Trigonal Dy10Gd3Rh4Cu7 from first principles

The starting structure is that of Mg7Dy13Co4 (R3m), with the Dy on one of its sites replaced by Gd, Co replaced by Rh, and Mg replaced by Cu.

VASP relaxed the atoms and the lattice in PBE+U, with PBE PAW potentials (Cu, Rh_pv, Gd, Dy_3), a 520 eV cutoff, Gaussian smearing of 0.1 eV, U = 6 eV on Gd f and 4×4×4 k-points along the computed cell's own vectors. The spins are collinear and spin–orbit coupling is left out, so no moment has an orbital part. An atom's moment is the part within a sphere round it, so the atoms' moments needn't add up to the cell's. In a test, a search of spin orders like the one below ended with antiparallel spins for three in four known antiferromagnets, and with parallel ones for seven in eight ferromagnets.

Computing times, on virtual CPUs of a shared Intel Xeon server
Method | k-points | Work | Runs | Total CPU time
PBE+U (VASP) | 4×4×4 | 1 cell of 24 atoms, relaxed | 3 | 47 h
A total includes any relaxation, mostly from another method's geometry, and further runs for band edges, spin states, other properties or references, whose cells and meshes can differ.

The 4f electrons of Dy are frozen in the core, as in Dy³⁺, so no computed moment includes theirs. By Hund's rules the free ion has 10 μB, from spin and orbit together, and a crystal's field can lower that. The PBE+U formation energy is against the pure elements, each relaxed by the same method, and has no fitted corrections. In a test on known compounds, such values lay typically 0.05 eV per atom from measured enthalpies, and over 0.18 in one case of ten. It doesn't show whether the crystal is stable against other compounds.

The crystal is trigonal, R3m (No. 160, hexagonal axes), with a = 9.741 Å, c = 20.099 Å. These and the sites are of the conventional cell, and the computed one has 24 atoms.

Element | Site | Position | Spin moment in PBE+U, without the 4f electrons of Dy (μB)
Cu | 3a | 0, 0, 0.5971 | 0.01
Cu | 9b | 0.0852, 0.1703, 0.4753 | 0.00
Cu | 9b | 0.3376, 0.1688, 0.1391 | 0.00
Rh | 3a | 0, 0, 0.1663 | 0.00
Rh | 9b | 0.2895, 0.1447, 0.2718 | −0.04
Gd | 9b | 0.5447, 0.0895, 0.2454 | 6.98
Dy | 9b | 0.1243, 0.2486, 0.0624 | 0.01
Dy | 3a | 0, 0, 0.3420 | 0.02
Dy | 9b | 0.1576, 0.3151, 0.2181 | 0.04
Dy | 9b | 0.5476, 0.0953, 0.0529 | 0.00

Net spin moment of the 24-atom cell, without the 4f electrons of Dy: PBE+U gives 22.34 μB
Formation energy: PBE+U gives −0.329 eV/atom
Volume: PBE+U gives 22.94 Å³ per atom

In PBE+U the state given has parallel spins, and no gap or one of under 0.1 eV. Its spins started with sizes of 7 μB on Gd. The crystal was first relaxed from a start with parallel spins, and one other pattern of signs was then tried at that geometry. The first state is the one given. The other had antiparallel spins that don't cancel, with a net moment of 7.45 μB for this cell, and lay 6 meV per atom of Gd above it. So small a difference leaves the true order open. The relaxation kept the symmetry of the atoms and their starting spins. Any distortions of under 0.02 Å were then averaged out.